Relaxed structures: Mo4SSe4Te3

In Mo4SSe4Te3, a fraction x of the Mo atoms was replaced by Pt. Every composition used one cell of 12 atoms with 4 of these sites, and the atoms and the lattice relaxed.

Mo4SSe4Te3 (Pm), relaxed in rev-vdW-DF2 (VASP):
{"group": "Pm", "cell": {"a": 5.826, "b": 3.371, "c": 13.449, "beta": 90.06}, "sites": [["Mo", "1a", 0.3331, 0, 0.2571], ["Mo", "1a", 0.6577, 0, 0.7499], ["Mo", "1b", 0.1745, 0.5, 0.7496], ["Mo", "1b", 0.8343, 0.5, 0.2579], ["S", "1a", 0.3326, 0, 0.6384], ["Se", "1a", 0.3313, 0, 0.8757], ["Se", "1a", 0.666, 0, 0.3791], ["Se", "1b", 0.1691, 0.5, 0.3797], ["Se", "1b", 0.8345, 0.5, 0.8697], ["Te", "1a", 0.6674, 0, 0.1167], ["Te", "1b", 0.1663, 0.5, 0.1164], ["Te", "1b", 0.8332, 0.5, 0.6097]]}
